Orthorhombic VWMoSi6 from first principles

The starting structure is that of WSi2 (I4/mmm), with 1/3 of the W replaced by V and 1/3 of the W replaced by Mo in one ordered arrangement.

Structure relaxed by PBE in a DFT program. Relaxed separately: the machine-learned potential PET-MAD-S 1.6.

Computing times, on virtual CPUs of a shared Intel Xeon (Granite Rapids) server
Method | k-points | One run
PBE | 8×8×8 | 1.8 min on 1 CPU
r2SCAN | 8×8×8 | 89 s on 1 CPU
PET-MAD-S 1.6 | n/a | under 1 s on 1 CPU
One run is the wall time to compute the 9-atom cell from scratch, at fixed geometry with those k-points, plus any analysis of its bands, orbitals and charges, which differs between methods.

The density of states is a broadened average over interpolated bands, and can be 20% or more from the value at the Fermi level itself. The k-mesh alone can make changes of about 3% in the density of states, so its trend here is hardly resolved.

The crystal is orthorhombic (Fmm2). Its primitive cell in JSON:
{"lattice_angstrom": [[4.5262, 0.0, 0.0], [2.2631, -3.9267, 0.0], [-2.2631, 0.0, -6.7821]], "species": ["Si", "Si", "Si", "Si", "Si", "Si", "V", "Mo", "W"], "fractional": [[0.6669, 0.6707, 0.0044], [0.3376, 0.3293, 0.0044], [0.3328, 0.6671, 0.3326], [0.9998, 0.3329, 0.3326], [0.9963, 0.6703, 0.663], [0.6667, 0.3297, 0.663], [0.6666, 0.0, 0.3332], [0.9999, 0.0, 0.9998], [0.3335, 0.0, 0.667]]}

Property | PBE | PET-MAD-S 1.6
Formation energy (eV/atom) | −0.420 | −0.396
Volume per atom (Å³) | 13.39 | 13.00
Bulk modulus (GPa) | n/a | 191
Density of states at E_F (states/eV per atom) | 0.33 | n/a

It has no band gap in PBE, and the states at the Fermi level are mainly V d, Mo d and W d.

At 0 K, PET-MAD-S 1.6 finds no imaginary vibration in a supercell of 36 atoms.